Relaxed structures: ThNi2H2

In ThNi2H2, every Ni atom was replaced by Co, Cu or Pd. Each began in the structure of ThNi2H2, and the atoms and the lattice relaxed within its symmetry.

ThNi2H2 (P6/mmm), relaxed in r2SCAN (our DFT code):
{"group": "P6/mmm", "cell": {"a": 4.319, "c": 3.499}, "sites": [["H", "2c", "1/3", "2/3", 0], ["Ni", "2d", "1/3", "2/3", 0.5], ["Th", "1a", 0, 0, 0]]}

ThNi2H2 (P6/mmm), relaxed in PBEsol (our DFT code):
{"group": "P6/mmm", "cell": {"a": 4.272, "c": 3.487}, "sites": [["H", "2c", "1/3", "2/3", 0], ["Ni", "2d", "1/3", "2/3", 0.5], ["Th", "1a", 0, 0, 0]]}

ThNi2H2 (P6/mmm), relaxed in LDA (VASP):
{"group": "P6/mmm", "cell": {"a": 4.245, "c": 3.457}, "sites": [["H", "2c", "1/3", "2/3", 0], ["Ni", "2d", "1/3", "2/3", 0.5], ["Th", "1a", 0, 0, 0]]}

ThNi2H2 (P6/mmm), relaxed in MS2 (VASP):
{"group": "P6/mmm", "cell": {"a": 4.262, "c": 3.498}, "sites": [["H", "2c", "1/3", "2/3", 0], ["Ni", "2d", "1/3", "2/3", 0.5], ["Th", "1a", 0, 0, 0]]}

ThCo2H2 (P6/mmm), unstable to distortion according to a learned potential, relaxed in PBEsol (our DFT code):
{"group": "P6/mmm", "cell": {"a": 4.144, "c": 3.63}, "sites": [["Co", "2d", "1/3", "2/3", 0.5], ["H", "2c", "1/3", "2/3", 0], ["Th", "1a", 0, 0, 0]]}

ThCo2H2 (P6/mmm), unstable to distortion according to a learned potential, relaxed in LDA (VASP):
{"group": "P6/mmm", "cell": {"a": 4.12, "c": 3.596}, "sites": [["Co", "2d", "1/3", "2/3", 0.5], ["H", "2c", "1/3", "2/3", 0], ["Th", "1a", 0, 0, 0]]}

ThCo2H2 (P6/mmm), unstable to distortion according to a learned potential, relaxed in MS2 (VASP):
{"group": "P6/mmm", "cell": {"a": 4.132, "c": 3.662}, "sites": [["Co", "2d", "1/3", "2/3", 0.5], ["H", "2c", "1/3", "2/3", 0], ["Th", "1a", 0, 0, 0]]}

ThCu2H2 (P6/mmm), relaxed in PBEsol (our DFT code):
{"group": "P6/mmm", "cell": {"a": 4.236, "c": 3.819}, "sites": [["Cu", "2d", "1/3", "2/3", 0.5], ["H", "2c", "1/3", "2/3", 0], ["Th", "1a", 0, 0, 0]]}

ThCu2H2 (P6/mmm), relaxed in LDA (VASP):
{"group": "P6/mmm", "cell": {"a": 4.207, "c": 3.797}, "sites": [["Cu", "2d", "1/3", "2/3", 0.5], ["H", "2c", "1/3", "2/3", 0], ["Th", "1a", 0, 0, 0]]}

ThCu2H2 (P6/mmm), relaxed in MS2 (VASP):
{"group": "P6/mmm", "cell": {"a": 4.183, "c": 3.922}, "sites": [["Cu", "2d", "1/3", "2/3", 0.5], ["H", "2c", "1/3", "2/3", 0], ["Th", "1a", 0, 0, 0]]}

ThPd2H2 (P6/mmm), relaxed in PBEsol (our DFT code):
{"group": "P6/mmm", "cell": {"a": 4.616, "c": 3.575}, "sites": [["H", "2c", "1/3", "2/3", 0], ["Pd", "2d", "1/3", "2/3", 0.5], ["Th", "1a", 0, 0, 0]]}

ThPd2H2 (P6/mmm), relaxed in LDA (VASP):
{"group": "P6/mmm", "cell": {"a": 4.585, "c": 3.562}, "sites": [["H", "2c", "1/3", "2/3", 0], ["Pd", "2d", "1/3", "2/3", 0.5], ["Th", "1a", 0, 0, 0]]}

ThPd2H2 (P6/mmm), relaxed in MS2 (VASP):
{"group": "P6/mmm", "cell": {"a": 4.621, "c": 3.582}, "sites": [["H", "2c", "1/3", "2/3", 0], ["Pd", "2d", "1/3", "2/3", 0.5], ["Th", "1a", 0, 0, 0]]}

ThPd2H2 (P6/mmm), held on the lattice of ThNi2H2, relaxed in r2SCAN (our DFT code):
{"group": "P6/mmm", "cell": {"a": 4.319, "c": 3.499}, "sites": [["H", "2c", "1/3", "2/3", 0], ["Pd", "2d", "1/3", "2/3", 0.5], ["Th", "1a", 0, 0, 0]]}

ThPd2H2 (P6/mmm), held on the lattice of ThNi2H2, relaxed in PBEsol (our DFT code):
{"group": "P6/mmm", "cell": {"a": 4.272, "c": 3.487}, "sites": [["H", "2c", "1/3", "2/3", 0], ["Pd", "2d", "1/3", "2/3", 0.5], ["Th", "1a", 0, 0, 0]]}

ThPd2H2 (P6/mmm), held on the lattice of ThNi2H2, relaxed in LDA (VASP):
{"group": "P6/mmm", "cell": {"a": 4.245, "c": 3.457}, "sites": [["H", "2c", "1/3", "2/3", 0], ["Pd", "2d", "1/3", "2/3", 0.5], ["Th", "1a", 0, 0, 0]]}

ThPd2H2 (P6/mmm), held on the lattice of ThNi2H2, relaxed in MS2 (VASP):
{"group": "P6/mmm", "cell": {"a": 4.262, "c": 3.498}, "sites": [["H", "2c", "1/3", "2/3", 0], ["Pd", "2d", "1/3", "2/3", 0.5], ["Th", "1a", 0, 0, 0]]}
